Relaxed structures: Mo4SSe2Te5

In Mo4SSe2Te5, one Se atom in 4 (site 2 of 2) was replaced by N, As or Br. All runs used one cell of 24 atoms, in which the atoms and the lattice relaxed.

Mo4SSe2Te5 (Cm), relaxed in r2SCAN+rVV10:
{"group": "Cm", "cell": {"a": 28.239, "b": 3.433, "c": 5.939, "beta": 102.05}, "sites": [["Mo", "2a", 0.12, 0, 0.4528], ["Mo", "2a", 0.1204, 0.5, 0.952], ["Mo", "2a", 0.3741, 0, 0.3859], ["Mo", "2a", 0.3742, 0.5, 0.8651], ["S", "2a", 0.3216, 0, 0.6573], ["Se", "2a", 0.0621, 0.5, 0.5616], ["Se", "2a", 0.0624, 0, 0.0613], ["Te", "2a", 0.1871, 0, 0.1868], ["Te", "2a", 0.1874, 0.5, 0.6842], ["Te", "2a", 0.3083, 0.5, 0.142], ["Te", "2a", 0.4393, 0.5, 0.2722], ["Te", "2a", 0.4431, 0, 0.7787]]}

Mo4SSe2Te5 (Cm), relaxed in rVV10:
{"group": "Cm", "cell": {"a": 28.317, "b": 3.488, "c": 6.033, "beta": 102.22}, "sites": [["Mo", "2a", 0.126, 0, 0.136], ["Mo", "2a", 0.1261, 0.5, 0.6139], ["Mo", "2a", 0.3795, 0, 0.0478], ["Mo", "2a", 0.38, 0.5, 0.5468], ["S", "2a", 0.1791, 0.5, 0.3438], ["Se", "2a", 0.4384, 0.5, 0.9392], ["Se", "2a", 0.4387, 0, 0.439], ["Te", "2a", 0.056, 0.5, 0.2205], ["Te", "2a", 0.0599, 0, 0.7274], ["Te", "2a", 0.1927, 0, 0.8593], ["Te", "2a", 0.3115, 0, 0.3147], ["Te", "2a", 0.3119, 0.5, 0.8116]]}

N substituting for Se (site 2 of 2) in Mo4SSe2Te5 (Cm), 1 in 4, spin-polarized, relaxed in r2SCAN+rVV10:
24
Lattice="-1.1217 3.4114 5.7937 1.122 3.4116 -5.7938 -14.0245 1.7051 0.085" pbc="T T T"
Mo -9.519 5.117 -4.974
Te -4.402 5.116 -3.864
S -8.261 3.412 -3.794
Se -1.054 5.116 -3.208
Mo -2.78 3.258 -2.657
Mo -10.042 3.408 -2.188
Te -12.026 5.113 -1.508
Te -4.946 3.419 -0.991
Te -4.945 6.814 -0.991
Te -8.451 1.704 -0.803
Te -8.458 5.12 -0.817
Se -1.616 3.431 -0.346
Se -1.615 6.802 -0.346
Mo -3.333 1.705 0.338
Mo -3.401 5.116 0.501
Mo -10.638 5.118 0.82
Te -12.688 3.413 1.358
Te -12.688 6.822 1.367
Te -5.799 5.116 1.877
S -9.387 3.411 2.002
N -2.893 5.116 2.42
Mo -3.901 3.563 3.137
Mo -11.175 3.415 3.604
Te -13.152 5.122 4.288

N substituting for Se (site 2 of 2) in Mo4SSe2Te5 (Cm), 1 in 4, spin-polarized, relaxed in rVV10:
24
Lattice="-1.1366 3.466 5.884 1.1374 3.4659 -5.8838 -14.0632 1.7312 0.1155" pbc="T T T"
Mo -9.528 5.197 -5.029
Te -4.434 5.198 -3.911
S -8.255 3.465 -3.836
Se -1.028 5.198 -3.245
Mo -2.78 3.308 -2.689
Mo -10.057 3.46 -2.207
Te -12.072 5.192 -1.513
Te -4.979 3.474 -0.995
Te -4.979 6.923 -0.995
Te -8.441 1.729 -0.797
Te -8.45 5.2 -0.813
Se -1.598 3.486 -0.342
Se -1.597 6.91 -0.341
Mo -3.343 1.732 0.357
Mo -3.41 5.198 0.523
Mo -10.662 5.198 0.854
Te -12.748 3.467 1.398
Te -12.749 6.93 1.407
Te -5.859 5.198 1.919
S -9.396 3.464 2.05
N -2.912 5.198 2.466
Mo -3.916 3.622 3.196
Mo -11.205 3.469 3.676
Te -13.214 5.204 4.374

As substituting for Se (site 2 of 2) in Mo4SSe2Te5 (Cm), 1 in 4, relaxed in r2SCAN+rVV10:
24
Lattice="-1.1703 3.4486 5.8507 1.1668 3.4481 -5.851 -13.8611 1.7313 0.236" pbc="T T T"
Mo -9.409 5.176 -4.891
Te -4.378 5.174 -3.922
S -8.173 3.454 -3.699
Mo -2.743 3.45 -2.585
Mo -9.957 3.453 -2.086
Te -11.93 5.171 -1.398
Te -4.951 3.441 -0.997
Te -8.394 1.728 -0.686
Te -8.394 5.18 -0.686
Se -1.604 3.455 -0.326
Se -1.605 6.896 -0.326
Mo -3.332 1.726 0.347
Mo -3.34 5.174 0.346
Mo -10.576 5.179 0.96
Te -12.611 3.453 1.496
Te -12.62 6.901 1.505
Te -5.537 5.174 1.94
S -9.345 3.454 2.152
Se -2.179 1.728 2.606
As -2.203 5.176 2.595
Mo -3.912 3.451 3.265
Mo -11.131 3.453 3.764
Te -13.099 5.182 4.453
Te -6.12 3.458 4.853

As substituting for Se (site 2 of 2) in Mo4SSe2Te5 (Cm), 1 in 4, relaxed in rVV10:
24
Lattice="-1.1857 3.5053 5.9438 1.1852 3.5052 -5.9439 -13.9197 1.7537 0.2681" pbc="T T T"
Mo -9.415 5.258 -4.941
Te -4.428 5.258 -3.977
S -8.167 3.506 -3.737
Se -1.002 5.258 -3.291
Mo -2.763 3.504 -2.623
Mo -9.972 3.506 -2.1
Te -11.977 5.252 -1.395
Te -5.006 3.498 -1.01
Te -8.39 1.752 -0.674
Te -8.389 5.26 -0.674
Se -1.605 3.509 -0.326
Se -1.605 7.007 -0.326
Mo -3.365 1.753 0.359
Mo -3.369 5.258 0.358
Mo -10.6 5.259 1.003
Te -12.674 3.506 1.544
Te -12.679 7.011 1.549
Te -5.603 5.258 1.977
S -9.359 3.506 2.211
As -2.206 5.259 2.642
Mo -3.948 3.507 3.321
Mo -11.165 3.506 3.847
Te -13.163 5.265 4.548
Te -6.191 3.513 4.934

Br substituting for Se (site 2 of 2) in Mo4SSe2Te5 (Cm), 1 in 4, relaxed in r2SCAN+rVV10:
24
Lattice="-1.1787 3.4414 5.8372 1.1761 3.4398 -5.8368 -14.1319 1.7254 0.2074" pbc="T T T"
Mo -9.555 5.165 -4.883
Te -4.52 5.162 -3.928
S -8.315 3.445 -3.693
Mo -2.876 3.514 -2.553
Mo -10.114 3.446 -2.095
Te -12.087 5.165 -1.403
Te -5.101 3.445 -1.032
Te -8.55 1.724 -0.692
Te -8.55 5.165 -0.688
Se -1.696 3.432 -0.326
Mo -3.452 5.154 0.246
Mo -3.481 1.727 0.319
Mo -10.733 5.164 0.953
Te -12.779 3.443 1.476
Te -12.779 6.885 1.476
Te -5.626 5.164 1.919
S -9.49 3.445 2.145
Se -2.276 1.722 2.574
Br -2.228 5.165 2.595
Mo -4.05 3.372 3.272
Mo -11.291 3.443 3.74
Te -13.263 5.164 4.433
Te -6.27 3.438 4.805
Se -2.884 3.45 5.508

Br substituting for Se (site 2 of 2) in Mo4SSe2Te5 (Cm), 1 in 4, relaxed in rVV10:
24
Lattice="-1.1978 3.4944 5.9253 1.1985 3.4918 -5.9236 -14.1771 1.7451 0.2518" pbc="T T T"
Mo -9.562 5.239 -4.916
Te -4.553 5.239 -3.979
S -8.307 3.491 -3.713
Mo -2.877 3.558 -2.585
Mo -10.131 3.493 -2.097
Te -12.136 5.239 -1.39
Te -5.146 3.497 -1.045
Te -8.547 1.744 -0.667
Te -8.545 5.238 -0.662
Se -1.676 3.484 -0.321
Se -1.69 6.992 -0.323
Mo -3.495 1.757 0.33
Mo -3.468 5.226 0.267
Mo -10.762 5.236 1.009
Te -12.849 3.491 1.529
Te -12.846 6.986 1.529
Te -5.682 5.243 1.956
S -9.501 3.492 2.212
Se -2.269 1.747 2.621
Br -2.209 5.243 2.647
Mo -4.072 3.431 3.323
Mo -11.329 3.491 3.824
Te -13.333 5.238 4.533
Te -6.331 3.49 4.883
